Relaxed structures: Y2PtTe

Films of Y2PtTe with (11-20) faces were cut to different thicknesses. Each has the bulk's composition, and bare surfaces. Indices refer to the conventional cell of the ordered crystal (R3m). The in-plane lattice was held at the bulk's, and all atoms relaxed.

Y2PtTe (R3m), relaxed in PBEsol:
{"group": "R3m", "cell": {"a": 4.132, "c": 21.417}, "sites": [["Pt", "3a", 0, 0, 0.4034], ["Te", "3a", 0, 0, 0.5695], ["Y", "3a", 0, 0, 0.8057], ["Y", "3a", 0, 0, 0.9999]]}

The (11-20) surface of Y2PtTe (R3m), 6.2 Å film, relaxed in r2SCAN:
12
Lattice="7.5983 -0.0077 0 -2.3046 6.8833 0 0 0 17.1351" pbc="T T F"
Te 5.284 0.613 6.243
Pt -0.595 6.151 6.533
Y 2.549 1.878 6.73
Y -1.136 3.414 6.739
Y 7.551 0.064 8.568
Pt 0.727 2.832 8.568
Te 4.037 3.981 8.568
Y 1.225 5.698 8.568
Y 2.549 1.878 10.405
Y -1.136 3.414 10.396
Pt -0.595 6.151 10.602
Te 5.284 0.613 10.892

The (11-20) surface of Y2PtTe (R3m), 6.2 Å film, relaxed in PBEsol:
12
Lattice="7.5269 0.0045 0 -2.272 6.7859 0 0 0 17.1351" pbc="T T F"
Te 5.237 0.589 6.306
Pt -0.566 6.07 6.542
Y 2.521 1.864 6.711
Y 6.39 3.374 6.772
Y 7.492 0.07 8.568
Pt 0.751 2.81 8.568
Te 3.972 3.917 8.568
Y 1.235 5.649 8.568
Y 2.521 1.864 10.424
Y 6.39 3.374 10.363
Pt -0.566 6.07 10.593
Te 5.237 0.589 10.829

The (11-20) surface of Y2PtTe (R3m), 8.3 Å film, relaxed in r2SCAN:
16
Lattice="7.5983 -0.0077 0 -2.3046 6.8833 0 0 0 19.2026" pbc="T T F"
Te 5.267 0.632 6.25
Pt -0.577 6.143 6.379
Y 2.527 1.909 6.833
Y 6.444 3.41 6.823
Y 1.283 5.58 8.322
Y 0.011 0.026 8.435
Te 4.04 3.957 8.594
Pt 0.701 2.798 8.677
Pt -0.451 6.24 10.526
Te 5.193 0.515 10.608
Y -1.141 3.468 10.768
Y 2.435 2.139 10.881
Y 1.374 5.351 12.37
Y 5.291 6.851 12.379
Pt 0.575 2.701 12.824
Te 4.115 4.074 12.953

The (11-20) surface of Y2PtTe (R3m), 8.3 Å film, relaxed in PBEsol:
16
Lattice="7.5269 0.0045 0 -2.272 6.7859 0 0 0 19.2026" pbc="T T F"
Te 5.224 0.616 6.31
Pt -0.559 6.064 6.407
Y 2.503 1.894 6.845
Y 6.379 3.38 6.869
Y 1.296 5.521 8.332
Y -0.001 0.019 8.445
Te 3.998 3.895 8.627
Pt 0.711 2.765 8.698
Pt -0.425 6.158 10.505
Te 5.134 0.502 10.576
Y -1.137 3.412 10.757
Y 2.432 2.128 10.871
Y 5.243 6.773 12.334
Y 1.367 5.287 12.358
Pt 0.577 2.671 12.796
Te 4.088 4.009 12.892

The (11-20) surface of Y2PtTe (R3m), 10.3 Å film, relaxed in r2SCAN:
20
Lattice="7.5983 -0.0077 0 -2.3046 6.8833 0 0 0 21.2702" pbc="T T F"
Te 5.291 0.61 6.23
Pt -0.586 6.155 6.436
Y 2.537 1.91 6.705
Y 6.426 3.409 6.777
Y 1.266 5.658 8.392
Y 0 0.027 8.484
Te 4.016 3.954 8.54
Pt 0.726 2.822 8.551
Te 5.226 0.464 10.635
Y 2.452 1.991 10.635
Y -1.098 3.43 10.635
Pt -0.49 6.171 10.635
Pt 0.726 2.822 12.719
Te 4.016 3.954 12.73
Y 0 0.027 12.786
Y 1.266 5.658 12.878
Y 6.426 3.409 14.493
Y 2.537 1.91 14.565
Pt -0.586 6.155 14.834
Te 5.291 0.61 15.04

The (11-20) surface of Y2PtTe (R3m), 10.3 Å film, relaxed in PBEsol:
20
Lattice="7.5269 0.0045 0 -2.272 6.7859 0 0 0 21.2702" pbc="T T F"
Te 5.242 0.597 6.314
Pt -0.553 6.073 6.476
Y 2.513 1.898 6.741
Y 6.359 3.381 6.851
Y 1.268 5.607 8.443
Y -0.006 0.026 8.497
Pt 0.742 2.796 8.601
Te 3.963 3.903 8.588
Te 5.204 0.457 10.635
Y 2.467 1.937 10.635
Y -1.112 3.362 10.635
Pt -0.506 6.066 10.635
Pt 0.742 2.796 12.669
Te 3.963 3.903 12.682
Y -0.006 0.026 12.773
Y 1.268 5.607 12.827
Y 6.359 3.381 14.42
Y 2.513 1.898 14.529
Pt -0.553 6.073 14.794
Te 5.242 0.597 14.956

The (11-20) surface of Y2PtTe (R3m), 12.4 Å film, relaxed in r2SCAN:
24
Lattice="7.5983 -0.0077 0 -2.3046 6.8833 0 0 0 23.3377" pbc="T T F"
Te 5.278 0.63 6.208
Pt -0.584 6.159 6.405
Y 2.532 1.919 6.776
Y 6.443 3.417 6.782
Y 1.293 5.634 8.337
Y 7.582 0.028 8.449
Pt 0.702 2.819 8.612
Te 4.046 3.957 8.557
Pt -0.481 6.183 10.527
Te 5.209 0.469 10.591
Y 2.445 2.046 10.711
Y -1.121 3.419 10.691
Y 1.292 5.488 12.627
Y -2.274 6.86 12.646
Te 4.057 3.911 12.747
Pt 0.671 2.741 12.811
Pt -0.45 6.26 14.725
Te 5.199 0.516 14.781
Y 6.43 3.47 14.888
Y 2.445 2.192 15
Y 1.38 5.36 16.562
Y 5.29 6.859 16.556
Pt 0.568 2.717 16.933
Te 4.126 4.072 17.129

The (11-20) surface of Y2PtTe (R3m), 12.4 Å film, relaxed in PBEsol:
24
Lattice="7.5269 0.0045 0 -2.272 6.7859 0 0 0 23.3377" pbc="T T F"
Te 5.233 0.622 6.301
Pt -0.562 6.081 6.453
Y 2.506 1.908 6.817
Y 6.378 3.393 6.868
Y 1.297 5.583 8.383
Y 7.507 0.037 8.483
Te 3.994 3.9 8.624
Pt 0.72 2.791 8.671
Pt -0.475 6.087 10.537
Te 5.167 0.465 10.6
Y 2.445 2.008 10.741
Y -1.122 3.359 10.709
Y 1.309 5.401 12.596
Y -2.258 6.752 12.629
Te 4.031 3.858 12.737
Pt 0.661 2.694 12.801
Te 5.13 0.507 14.713
Pt -0.416 6.184 14.667
Y 6.371 3.43 14.855
Y 2.433 2.19 14.954
Y 1.37 5.301 16.521
Y 5.242 6.785 16.47
Pt 0.574 2.688 16.885
Te 4.097 4.015 17.037
